Computed properties of CaCdZn10 (P6/mmm)

The starting structure is that of CaZn5 (P6/mmm), with half of the Ca replaced by Cd in one ordered arrangement.

How was it computed?
Structure relaxed by r2SCAN in the program VASP. Relaxed separately: PBE (VASP) and the machine-learned potential MACE-MPA-0.

Computing times, on virtual CPUs of a shared server
Method | k-points | One run
r2SCAN (VASP) | 7×7×4 | not given
r2SCAN (GPAW) | 7×7×4 | 5.8 min on 8 CPUs
PBE (VASP) | 7×7×4 | not given
MACE-MPA-0 | n/a | under 1 s on 1 CPU
One run is the wall time to compute the 12-atom cell from scratch, at fixed geometry with those k-points, plus any analysis of its bands, orbitals and charges, which differs between methods.

A machine-learned potential finds that this structure, once disturbed, distorts and gains at least 16 meV per atom. The density of states is a broadened average over interpolated bands, and can be 20% or more from the value at the Fermi level itself. The orbitals' densities at the program's own Fermi level add up to more than the r2SCAN density of states. Two such values in three are over 10% too low, and some by half.

Where are the atoms?
Hexagonal, P6/mmm (No. 191), with a = 5.251 Å, c = 8.424 Å
Ca 1b (0, 0, 1/2)
Zn 6i (0, 1/2, 0.249), 2c (1/3, 2/3, 0), 2d (1/3, 2/3, 1/2)
Cd 1a (0, 0, 0)

What does the calculation predict?
Property | r2SCAN | PBE | MACE-MPA-0
Formation energy (eV/atom) | −0.062 | −0.052 | −0.065
Volume per atom (Å³) | 16.76 | 17.67 | 17.40
Bulk modulus (GPa) | n/a | n/a | 54
Density of states within 0.4 eV of E_F (states/eV per atom) | 0.32 | 0.37 | n/a

It has no band gap in r2SCAN, and the states at the Fermi level are mainly Zn p and Zn s.

What is known of its stability?
At 0 K, MACE-MPA-0 finds it unstable, with imaginary vibration at the zone centre (down to 35i cm⁻¹).